Relaxed structures: AgFeC2O6

A uniaxial stress strained AgFeC2O6 along [0001]. Positive strain is tensile. Indices refer to the conventional cell of the ordered crystal (R-3). The atoms and the rest of the lattice relaxed, so that the only stress is the imposed one.

AgFeC2O6 (R-3), -1% uniaxial strain along [0001], spin-polarized, not the ground state, relaxed in PBE:
{"group": "R-3", "cell": {"a": 4.852, "c": 16.5}, "sites": [["Ag", "3b", 0, 0, 0.5], ["C", "6c", 0, 0, 0.263], ["Fe", "3a", 0, 0, 0], ["O", "18f", 0.0427, 0.2854, 0.7383]]}

AgFeC2O6 (R-3), -2% uniaxial strain along [0001], spin-polarized, not the ground state, relaxed in PBE:
{"group": "R-3", "cell": {"a": 4.862, "c": 16.333}, "sites": [["Ag", "3b", 0, 0, 0.5], ["C", "6c", 0, 0, 0.2626], ["Fe", "3a", 0, 0, 0], ["O", "18f", 0.0435, 0.2851, 0.7387]]}

AgFeC2O6 (R-3), -3% uniaxial strain along [0001], spin-polarized, not the ground state, relaxed in PBE:
{"group": "R-3", "cell": {"a": 4.872, "c": 16.167}, "sites": [["Ag", "3b", 0, 0, 0.5], ["C", "6c", 0, 0, 0.2623], ["Fe", "3a", 0, 0, 0], ["O", "18f", 0.0443, 0.7595, 0.739]]}

AgFeC2O6 (R-3), -3% uniaxial strain along [0001], other dimensions held, spin-polarized, not the ground state, relaxed in PBE:
{"group": "R-3", "cell": {"a": 4.842, "c": 16.167}, "sites": [["Ag", "3b", 0, 0, 0.5], ["C", "6c", 0, 0, 0.262], ["Fe", "3a", 0, 0, 0], ["O", "18f", 0.0427, 0.2857, 0.7393]]}
